Trigonal Cu6Se from first principles

Cu6Se was built from Pd6Te (R-3m) by replacing Te by Se, then replacing Pd by Cu.

How was it computed?
We optimised the atoms and lattice with plane-wave r2SCAN in VASP, keeping the symmetry. For comparison we relaxed it with PBEsol (VASP) and the machine-learned potential SevenNet-0.

Computing times, on virtual CPUs of a shared Intel Xeon server
Method | k-points | One run
r2SCAN (VASP) | 9×9×9 | 3.8 min on 4 CPUs
PBEsol (VASP) | 9×9×9 | 3 min on 1 CPU
SevenNet-0 | n/a | under 1 s on 1 CPU
One run is the wall time to compute the 7-atom cell from scratch, at fixed geometry with those k-points, plus any analysis of its bands, orbitals and charges, which differs between methods.

A machine-learned potential finds that this structure, once disturbed, distorts and gains at least 43 meV per atom. The density of states is a broadened average over interpolated bands, and can be 20% or more from the value at the Fermi level itself.

Where are the atoms?
data_Cu6Se
_symmetry_space_group_name_H-M 'R-3m'
_symmetry_Int_Tables_number 166
_cell_length_a 4.035
_cell_length_b 4.035
_cell_length_c 19.488
_cell_angle_alpha 90
_cell_angle_beta 90
_cell_angle_gamma 120
loop_
_atom_site_label
_atom_site_fract_x
_atom_site_fract_y
_atom_site_fract_z
Cu1 0 0 0.1458
Cu2 0 0 0.2731
Cu3 0 0 0.4396
Se1 0 0 0

What is known of its stability?
At 0 K, SevenNet-0 finds it unstable against strain. In r2SCAN it is unstable against its elements.

What does the calculation predict?
Property | r2SCAN | PBEsol | SevenNet-0
Formation energy (eV/atom) | 0.105 | 0.099 | 0.112
Volume per atom (Å³) | 13.09 | 12.59 | 12.78
Density of states at E_F (states/eV per atom) | 0.22 | 0.23 | n/a

It has no band gap in r2SCAN, and the states at the Fermi level are mainly Cu d and Cu p.